Relaxed structures: GaAlO3

Biaxial strain was applied to GaAlO3 in the (0001) plane. Positive strain is tensile. The atoms and the rest of the lattice relaxed, so that the only stress is the imposed one.

GaAlO3 (R3c), -1.6% biaxial strain in the (0001) plane, relaxed in PBE (VASP):
{"group": "R3c", "cell": {"a": 4.858, "c": 13.468}, "sites": [["Al", "6a", 0, 0, 0.0997], ["Ga", "6a", 0, 0, 0.392], ["O", "18b", 0.039, 0.3518, 0.1694]]}

GaAlO3 (R3c), -0.8% biaxial strain in the (0001) plane, relaxed in PBE (VASP):
{"group": "R3c", "cell": {"a": 4.897, "c": 13.404}, "sites": [["Al", "6a", 0, 0, 0.3999], ["Ga", "6a", 0, 0, 0.1085], ["O", "18b", 0.0189, 0.3725, 0.1639]]}

GaAlO3 (R3c), +0.8% biaxial strain in the (0001) plane, relaxed in PBE (VASP):
{"group": "R3c", "cell": {"a": 4.976, "c": 13.279}, "sites": [["Al", "6a", 0, 0, 0.1009], ["Ga", "6a", 0, 0, 0.3905], ["O", "18b", 0.0394, 0.3531, 0.1696]]}

GaAlO3 (R3c), +1.6% biaxial strain in the (0001) plane, relaxed in PBE (VASP):
{"group": "R3c", "cell": {"a": 5.016, "c": 13.219}, "sites": [["Al", "6a", 0, 0, 0.3988], ["Ga", "6a", 0, 0, 0.11], ["O", "18b", 0.0193, 0.3132, 0.4971]]}

GaAlO3 (R3c), +1.6% biaxial strain in the (0001) plane, other dimensions held, relaxed in PBE (VASP):
{"group": "R3c", "cell": {"a": 5.016, "c": 13.343}, "sites": [["Al", "6a", 0, 0, 0.399], ["Ga", "6a", 0, 0, 0.1095], ["O", "18b", 0.0191, 0.3132, 0.4972]]}
